Crystal record: Hg3Zn2Se2Te3 (Imm2)

Hg3Zn2Se2Te3 was derived from Cd3Zn2Se2Te3 (Imm2; itself made from CdTe by substitution) by replacing Cd by Hg.

r2SCAN: meta-GGA DFT (VASP), gave the structure
HSE06: hybrid DFT (VASP), at the r2SCAN geometry
PBEsol: plane-wave DFT (VASP), relaxed for itself
PET-OMat-S: machine-learned potential, relaxed for itself

Computing times, on virtual CPUs of a shared AMD EPYC server
Method | k-points | One run
r2SCAN (VASP) | 6×6×6 | 3.6 min on 12 CPUs
PBEsol (VASP) | 6×6×6 | 3.8 min on 2 CPUs
HSE06 (VASP) | 3×3×3 | 3.3 min on 16 CPUs
PET-OMat-S | n/a | under 1 s on 1 CPU
One run is the wall time to compute the 10-atom cell from scratch, at fixed geometry with those k-points, plus any analysis of its bands, orbitals and charges, which differs between methods.

Spin-orbit coupling is left out of the properties listed below, though the crystal holds Hg and Te.

The crystal is orthorhombic, Imm2 (No. 44), with a = 4.379 Å, b = 4.399 Å, c = 31.203 Å. Its sites are Zn 2a (0, 0, 0.0140), 2a (0, 0, 0.5948); Se 2b (0, 1/2, 0.1341), 2b (1/2, 0, 0.0549); Hg 2a (0, 0, 0.1842), 2a (0, 0, 0.7969), 2a (0, 0, 0.4100); Te 2b (1/2, 0, 0.2406), 2b (0, 1/2, 0.3537), 2b (1/2, 0, 0.4668).

At 0 K, PET-OMat-S finds no imaginary vibration in a supercell of 40 atoms.

Band gap (eV): r2SCAN gives 0.00, HSE06 gives 0.34, PBEsol gives 0.00
Formation energy (eV/atom): r2SCAN gives −0.387, PBEsol gives −0.291, PET-OMat-S gives −0.320
Volume per atom (Å³): r2SCAN gives 30.05, PBEsol gives 29.38, PET-OMat-S gives 31.21
Bulk modulus (GPa): PET-OMat-S gives 41

It has no band gap in r2SCAN.